Relaxed structures: In6GaSb7

One point defect at a time was put into In6GaSb7: In vacancy (site 2 of 6); In vacancy (site 4 of 6); Ga interstitial. The perfect cell has 28 atoms. Its lattice was held, and the atoms relaxed.

A neutral In vacancy (site 2 of 6) in In6GaSb7 (P1), 28-atom cell, relaxed in r2SCAN:
27
Lattice="0 -9.1929 0 -10.0049 -2.2982 0.0004 4.213 4.5965 -10.4292" pbc="T T T"
In -5.654 2.286 -10.42
Sb 2.634 -2.328 -10.12
Sb 2.635 2.309 -10.081
In -2.208 -4.691 -8.912
In -2.166 0.081 -8.917
Sb -3.708 -2.298 -8.499
Sb -3.843 -6.919 -8.197
In 1.686 -2.331 -7.402
In 1.706 2.308 -7.367
Sb 0.002 -4.611 -7.113
Sb 0.052 -0.006 -7.085
In -4.834 -2.293 -5.862
Sb -6.185 -4.802 -5.479
Sb -6.159 0.234 -5.486
In -1.064 -4.703 -4.46
In -1.069 0.103 -4.454
Sb -2.915 -6.891 -4.36
Sb -2.577 -2.298 -4.105
Ga -7.326 -9.156 -3.054
Ga -7.363 -4.588 -3.082
Sb -8.822 -6.894 -2.665
Sb -8.792 -2.258 -2.681
In -3.739 -6.891 -1.605
In -3.744 -2.302 -1.518
Sb -5.403 -9.196 -1.181
Sb -5.415 -4.598 -1.189
In -9.967 -6.899 -0.041

A neutral In vacancy (site 2 of 6) in In6GaSb7 (P1), 28-atom cell, relaxed in PBEsol:
27
Lattice="-0.0002 -9.1477 0.0001 -9.9446 -2.2871 -0.0022 4.1849 4.574 -10.3754" pbc="T T T"
In -5.593 2.274 -10.357
Sb 2.618 -2.324 -10.086
Sb 2.624 2.303 -10.029
In -2.208 -4.686 -8.85
In -2.156 0.106 -8.844
Sb -3.682 -2.283 -8.448
Sb -3.86 -6.884 -8.053
In 1.699 -2.325 -7.365
In 1.728 2.306 -7.314
Sb 0.005 -4.589 -7.071
Sb 0.073 0 -7.034
In -4.836 -2.283 -5.832
Sb -6.08 -4.854 -5.475
Sb -6.046 0.312 -5.474
Sb -3.001 -6.859 -4.404
In -1.089 -4.706 -4.44
In -1.086 0.125 -4.426
Sb -2.573 -2.286 -4.095
Ga -7.274 -9.109 -3.069
Ga -7.316 -4.577 -3.1
Sb -8.779 -6.867 -2.669
Sb -8.733 -2.249 -2.682
In -3.732 -6.854 -1.609
In -3.725 -2.291 -1.51
Sb -5.385 -9.153 -1.169
Sb -5.402 -4.572 -1.175
In -9.9 -6.866 -0.045

A neutral In vacancy (site 4 of 6) in In6GaSb7 (P1), 28-atom cell, relaxed in r2SCAN:
27
Lattice="0 -9.1929 0 -10.0049 -2.2982 0.0004 4.213 4.5965 -10.4292" pbc="T T T"
In 4.2 0.074 -10.428
Sb 2.651 -2.304 -10.053
Sb 2.456 2.262 -9.788
In -2.076 -4.621 -8.899
In -2.034 0.029 -8.879
Sb -3.75 -6.906 -8.524
Sb -3.685 -2.283 -8.495
In 1.508 -2.303 -7.419
Sb 0.228 -4.86 -7.198
Sb 0.259 0.274 -7.187
In -4.849 -6.988 -5.881
In -4.846 -2.203 -5.865
Sb -6.662 -0.001 -5.611
Sb -6.373 -4.594 -5.475
In -0.95 -4.608 -4.604
In -0.913 0.041 -4.583
Sb -2.6 -6.899 -4.107
Sb -2.551 -2.267 -4.141
Ga -7.373 -9.189 -3.011
Ga -7.379 -4.598 -2.987
Sb -8.843 -6.884 -2.635
Sb -8.831 -2.308 -2.622
In -3.718 -6.887 -1.491
In -3.655 -2.303 -1.487
Sb -5.365 -9.207 -1.2
Sb -5.374 -4.58 -1.191
In -0.069 -0.115 -0.016

A neutral In vacancy (site 4 of 6) in In6GaSb7 (P1), 28-atom cell, relaxed in PBEsol:
27
Lattice="-0.0002 -9.1477 0.0001 -9.9446 -2.2871 -0.0022 4.1849 4.574 -10.3754" pbc="T T T"
In 4.172 0.098 -10.358
Sb 2.642 -2.291 -9.987
Sb 2.401 2.244 -9.613
In -2.043 -4.601 -8.86
In -1.987 0.041 -8.821
Sb -3.724 -6.871 -8.481
Sb -3.639 -2.263 -8.447
In 1.465 -2.293 -7.376
Sb 0.279 -4.912 -7.174
Sb 0.335 0.36 -7.16
In -4.847 -6.976 -5.861
In -4.833 -2.175 -5.842
Sb -6.716 -0.006 -5.654
Sb -6.345 -4.571 -5.459
In -0.951 -4.589 -4.61
In -0.902 0.044 -4.586
Sb -2.597 -6.87 -4.1
Sb -2.538 -2.25 -4.128
Ga -7.35 -9.142 -3.018
Ga -7.342 -4.578 -2.974
Sb -8.811 -6.849 -2.62
Sb -8.793 -2.3 -2.607
In -3.688 -6.856 -1.48
In -3.591 -2.293 -1.454
Sb -5.331 -9.172 -1.215
Sb -5.332 -4.552 -1.186
In -0.083 -0.142 -0.003

A neutral Ga interstitial in In6GaSb7 (P1), 28-atom cell, relaxed in r2SCAN:
29
Lattice="0 -9.1929 0 -10.0049 -2.2982 0.0004 4.213 4.5965 -10.4292" pbc="T T T"
Sb 2.657 -2.297 -10.181
Sb 2.521 2.299 -10.131
In -2.01 -4.594 -8.975
In -2.106 -0.003 -9.045
Sb -3.698 -6.899 -8.632
Sb -3.702 -2.295 -8.622
In 1.692 -2.274 -7.513
In 1.616 2.28 -7.456
Sb 0.027 -0.02 -7.195
Sb 0.097 -4.571 -7.134
In -4.701 -6.883 -5.98
In -4.697 -2.317 -5.969
Sb -6.281 -0.005 -5.584
Sb -6.298 -4.597 -5.535
In -0.949 -0.005 -4.55
In -0.962 -4.592 -4.521
Sb -2.538 -6.899 -4.169
Sb -2.544 -2.295 -4.155
Ga -7.316 -9.191 -3.138
Ga -7.332 -4.602 -3.078
Sb -8.753 -2.34 -2.76
Sb -8.757 -6.857 -2.747
In -3.696 -6.858 -1.605
In -3.763 -2.327 -1.625
Sb -5.298 -9.174 -1.292
Sb -5.366 -4.61 -1.282
Ga -8.366 -9.194 -0.597
In -0.019 -0.106 -0.155
In -0.02 -4.49 -0.141

A neutral Ga interstitial in In6GaSb7 (P1), 28-atom cell, relaxed in PBEsol:
29
Lattice="-0.0002 -9.1477 0.0001 -9.9446 -2.2871 -0.0022 4.1849 4.574 -10.3754" pbc="T T T"
Sb 2.65 -2.287 -10.139
Sb 2.472 2.289 -10.073
In -2.104 -0.003 -9.004
In -1.973 -4.57 -8.919
Sb -3.679 -6.853 -8.608
Sb -3.685 -2.294 -8.593
In 1.693 -2.254 -7.485
In 1.603 2.263 -7.402
Sb 0.02 -0.025 -7.163
Sb 0.114 -4.54 -7.08
In -4.673 -6.845 -5.967
In -4.66 -2.311 -5.946
Sb -6.23 -0.008 -5.562
Sb -6.259 -4.574 -5.508
In -0.958 -4.572 -4.487
In -0.936 -0.005 -4.527
Sb -2.526 -6.869 -4.159
Sb -2.525 -2.28 -4.132
Ga -7.267 -9.145 -3.122
Ga -7.297 -4.583 -3.065
Sb -8.704 -6.837 -2.727
Sb -8.695 -2.318 -2.745
In -3.67 -6.826 -1.604
In -3.76 -2.313 -1.626
Sb -5.273 -9.122 -1.281
Sb -5.337 -4.595 -1.278
Ga -8.331 -9.147 -0.55
In -0.031 -0.123 -0.166
In -0.034 -4.451 -0.145
